Relaxed structures: Sc3NiC4

In Sc3NiC4, one Sc atom in 12 (8-fold site) was replaced by Ti, Zr or W. All runs used one cell of 32 atoms, in which the atoms and the lattice relaxed.

Sc3NiC4 (Immm), relaxed in r2SCAN:
{"group": "Immm", "cell": {"a": 3.447, "b": 4.352, "c": 11.844}, "sites": [["C", "8l", 0, 0.3328, 0.376], ["Ni", "2c", 0, 0, 0.5], ["Sc", "2a", 0, 0, 0], ["Sc", "4j", 0, 0.5, 0.1874]]}

Sc3NiC4 (Immm), relaxed in r2SCAN+rVV10+SOC:
{"group": "Immm", "cell": {"a": 3.438, "b": 4.344, "c": 11.819}, "sites": [["C", "8l", 0, 0.3324, 0.376], ["Ni", "2c", 0, 0, 0.5], ["Sc", "2a", 0, 0, 0], ["Sc", "4j", 0, 0.5, 0.1875]]}

Sc3NiC4 (Immm), relaxed in HSE06:
{"group": "Immm", "cell": {"a": 3.436, "b": 4.334, "c": 11.814}, "sites": [["C", "8l", 0, 0.3316, 0.3763], ["Ni", "2c", 0, 0, 0.5], ["Sc", "2a", 0, 0, 0], ["Sc", "4j", 0, 0.5, 0.1889]]}

Sc3NiC4 (Immm), relaxed in HSE12s:
{"group": "Immm", "cell": {"a": 3.428, "b": 4.33, "c": 11.824}, "sites": [["C", "8l", 0, 0.3316, 0.3762], ["Ni", "2c", 0, 0, 0.5], ["Sc", "2a", 0, 0, 0], ["Sc", "4j", 0, 0.5, 0.1897]]}

Ti substituting for Sc (8-fold site) in Sc3NiC4 (Immm), 1 in 12, relaxed in r2SCAN:
{"group": "Fmmm", "cell": {"a": 6.827, "b": 8.722, "c": 23.577}, "sites": [["C", "16m", 0, 0.1662, 0.3125], ["C", "16m", 0, 0.1668, 0.1876], ["C", "32p", 0.2441, 0.0834, 0.0607], ["Ni", "8e", 0.25, 0.25, 0], ["Ni", "8i", 0, 0, 0.2501], ["Sc", "4b", 0, 0, 0.5], ["Sc", "8f", 0.25, 0.25, 0.25], ["Sc", "16m", 0, 0.2499, 0.0928], ["Sc", "16n", 0.2491, 0, 0.1558], ["Ti", "4a", 0, 0, 0]]}

Ti substituting for Sc (8-fold site) in Sc3NiC4 (Immm), 1 in 12, relaxed in PBEsol:
{"group": "Fmmm", "cell": {"a": 6.768, "b": 8.668, "c": 23.398}, "sites": [["C", "16m", 0, 0.1657, 0.3121], ["C", "16m", 0, 0.1663, 0.1879], ["C", "32p", 0.244, 0.0839, 0.0604], ["Ni", "8e", 0.25, 0.25, 0], ["Ni", "8i", 0, 0, 0.25], ["Sc", "4b", 0, 0, 0.5], ["Sc", "8f", 0.25, 0.25, 0.25], ["Sc", "16m", 0, 0.2498, 0.407], ["Sc", "16n", 0.2492, 0, 0.1556], ["Ti", "4a", 0, 0, 0]]}

Ti substituting for Sc (8-fold site) in Sc3NiC4 (Immm), 1 in 12, relaxed in HSE06:
{"group": "Fmmm", "cell": {"a": 6.807, "b": 8.689, "c": 23.5}, "sites": [["C", "16m", 0, 0.1654, 0.3123], ["C", "16m", 0, 0.166, 0.1878], ["C", "32p", 0.2435, 0.0841, 0.0604], ["Ni", "8e", 0.25, 0.25, 0], ["Ni", "8i", 0, 0, 0.2501], ["Sc", "4b", 0, 0, 0.5], ["Sc", "8f", 0.25, 0.25, 0.25], ["Sc", "16m", 0, 0.2499, 0.0936], ["Sc", "16n", 0.2491, 0, 0.1552], ["Ti", "4a", 0, 0, 0]]}

Ti substituting for Sc (8-fold site) in Sc3NiC4 (Immm), 1 in 12, relaxed in HSE12s:
{"group": "Fmmm", "cell": {"a": 6.792, "b": 8.678, "c": 23.509}, "sites": [["C", "16m", 0, 0.1653, 0.3123], ["C", "16m", 0, 0.166, 0.1877], ["C", "32p", 0.2431, 0.0841, 0.0604], ["Ni", "8e", 0.25, 0.25, 0], ["Ni", "8i", 0, 0, 0.2501], ["Sc", "4b", 0, 0, 0.5], ["Sc", "8f", 0.25, 0.25, 0.25], ["Sc", "16m", 0, 0.2499, 0.406], ["Sc", "16n", 0.2489, 0, 0.1548], ["Ti", "4a", 0, 0, 0]]}

Zr substituting for Sc (8-fold site) in Sc3NiC4 (Immm), 1 in 12, relaxed in r2SCAN:
{"group": "Fmmm", "cell": {"a": 6.893, "b": 8.739, "c": 23.69}, "sites": [["C", "16m", 0, 0.1664, 0.3119], ["C", "16m", 0, 0.1669, 0.188], ["C", "32p", 0.2492, 0.0841, 0.4377], ["Ni", "8e", 0.25, 0.25, 0], ["Ni", "8i", 0, 0, 0.25], ["Sc", "4b", 0, 0, 0.5], ["Sc", "8f", 0.25, 0.25, 0.25], ["Sc", "16m", 0, 0.2489, 0.406], ["Sc", "16n", 0.2496, 0, 0.1565], ["Zr", "4a", 0, 0, 0]]}

Zr substituting for Sc (8-fold site) in Sc3NiC4 (Immm), 1 in 12, relaxed in PBEsol:
{"group": "Fmmm", "cell": {"a": 6.839, "b": 8.679, "c": 23.501}, "sites": [["C", "16m", 0, 0.1659, 0.3115], ["C", "16m", 0, 0.1663, 0.1884], ["C", "32p", 0.249, 0.0846, 0.438], ["Ni", "8e", 0.25, 0.25, 0], ["Ni", "8i", 0, 0, 0.25], ["Sc", "4b", 0, 0, 0.5], ["Sc", "8f", 0.25, 0.25, 0.25], ["Sc", "16m", 0, 0.2491, 0.4059], ["Sc", "16n", 0.2497, 0, 0.1563], ["Zr", "4a", 0, 0, 0]]}

Zr substituting for Sc (8-fold site) in Sc3NiC4 (Immm), 1 in 12, relaxed in HSE06:
{"group": "Fmmm", "cell": {"a": 6.875, "b": 8.701, "c": 23.613}, "sites": [["C", "16m", 0, 0.1656, 0.3117], ["C", "16m", 0, 0.1661, 0.1882], ["C", "32p", 0.2497, 0.085, 0.4381], ["Ni", "8e", 0.25, 0.25, 0], ["Ni", "8i", 0, 0, 0.25], ["Sc", "4b", 0, 0, 0.5], ["Sc", "8f", 0.25, 0.25, 0.25], ["Sc", "16m", 0, 0.2489, 0.4052], ["Sc", "16n", 0.2496, 0, 0.1557], ["Zr", "4a", 0, 0, 0]]}

Zr substituting for Sc (8-fold site) in Sc3NiC4 (Immm), 1 in 12, relaxed in HSE12s:
{"group": "Fmmm", "cell": {"a": 6.861, "b": 8.689, "c": 23.625}, "sites": [["C", "16m", 0, 0.1655, 0.3118], ["C", "16m", 0, 0.166, 0.1881], ["C", "32p", 0.2499, 0.085, 0.4381], ["Ni", "8e", 0.25, 0.25, 0], ["Ni", "8i", 0, 0, 0.25], ["Sc", "4b", 0, 0, 0.5], ["Sc", "8f", 0.25, 0.25, 0.25], ["Sc", "16m", 0, 0.2488, 0.4048], ["Sc", "16n", 0.2495, 0, 0.1553], ["Zr", "4a", 0, 0, 0]]}

W substituting for Sc (8-fold site) in Sc3NiC4 (Immm), 1 in 12, relaxed in r2SCAN:
{"group": "Fmmm", "cell": {"a": 6.818, "b": 8.742, "c": 23.528}, "sites": [["C", "16m", 0, 0.1667, 0.1875], ["C", "16m", 0, 0.1668, 0.3128], ["C", "32p", 0.2445, 0.0837, 0.0608], ["Ni", "8e", 0.25, 0.25, 0], ["Ni", "8i", 0, 0, 0.2501], ["Sc", "4b", 0, 0, 0.5], ["Sc", "8f", 0.25, 0.25, 0.25], ["Sc", "16m", 0, 0.248, 0.0924], ["Sc", "16n", 0.2497, 0, 0.1557], ["W", "4a", 0, 0, 0]]}

W substituting for Sc (8-fold site) in Sc3NiC4 (Immm), 1 in 12, relaxed in PBEsol:
{"group": "Fmmm", "cell": {"a": 6.759, "b": 8.692, "c": 23.347}, "sites": [["C", "16m", 0, 0.1662, 0.1879], ["C", "16m", 0, 0.1662, 0.3124], ["C", "32p", 0.2442, 0.0843, 0.0606], ["Ni", "8e", 0.25, 0.25, 0], ["Ni", "8i", 0, 0, 0.2501], ["Sc", "4b", 0, 0, 0.5], ["Sc", "8f", 0.25, 0.25, 0.25], ["Sc", "16m", 0, 0.2486, 0.0926], ["Sc", "16n", 0.2496, 0, 0.1556], ["W", "4a", 0, 0, 0]]}

W substituting for Sc (8-fold site) in Sc3NiC4 (Immm), 1 in 12, relaxed in r2SCAN+rVV10+SOC:
{"group": "Fmmm", "cell": {"a": 6.8, "b": 8.727, "c": 23.484}, "sites": [["C", "16m", 0, 0.1665, 0.1876], ["C", "16m", 0, 0.1665, 0.3127], ["C", "32p", 0.2446, 0.0839, 0.0608], ["Ni", "8e", 0.25, 0.25, 0], ["Ni", "8i", 0, 0, 0.2501], ["Sc", "4b", 0, 0, 0.5], ["Sc", "8f", 0.25, 0.25, 0.25], ["Sc", "16m", 0, 0.2482, 0.0924], ["Sc", "16n", 0.2497, 0, 0.1556], ["W", "4a", 0, 0, 0]]}

W substituting for Sc (8-fold site) in Sc3NiC4 (Immm), 1 in 12, relaxed in HSE06:
{"group": "Fmmm", "cell": {"a": 6.789, "b": 8.718, "c": 23.446}, "sites": [["C", "16m", 0, 0.1661, 0.1877], ["C", "16m", 0, 0.1662, 0.3126], ["C", "32p", 0.2429, 0.0846, 0.0604], ["Ni", "8e", 0.25, 0.25, 0], ["Ni", "8i", 0, 0, 0.2501], ["Sc", "4b", 0, 0, 0.5], ["Sc", "8f", 0.25, 0.25, 0.25], ["Sc", "16m", 0, 0.2481, 0.093], ["Sc", "16n", 0.2495, 0, 0.1548], ["W", "4a", 0, 0, 0]]}

W substituting for Sc (8-fold site) in Sc3NiC4 (Immm), 1 in 12, relaxed in HSE12s:
{"group": "Fmmm", "cell": {"a": 6.765, "b": 8.721, "c": 23.463}, "sites": [["C", "16m", 0, 0.166, 0.3127], ["C", "16m", 0, 0.1664, 0.1876], ["C", "32p", 0.2413, 0.085, 0.0603], ["Ni", "8e", 0.25, 0.25, 0], ["Ni", "8i", 0, 0, 0.2502], ["Sc", "4b", 0, 0, 0.5], ["Sc", "8f", 0.25, 0.25, 0.25], ["Sc", "16m", 0, 0.2489, 0.0933], ["Sc", "16n", 0.2489, 0, 0.1542], ["W", "4a", 0, 0, 0]]}
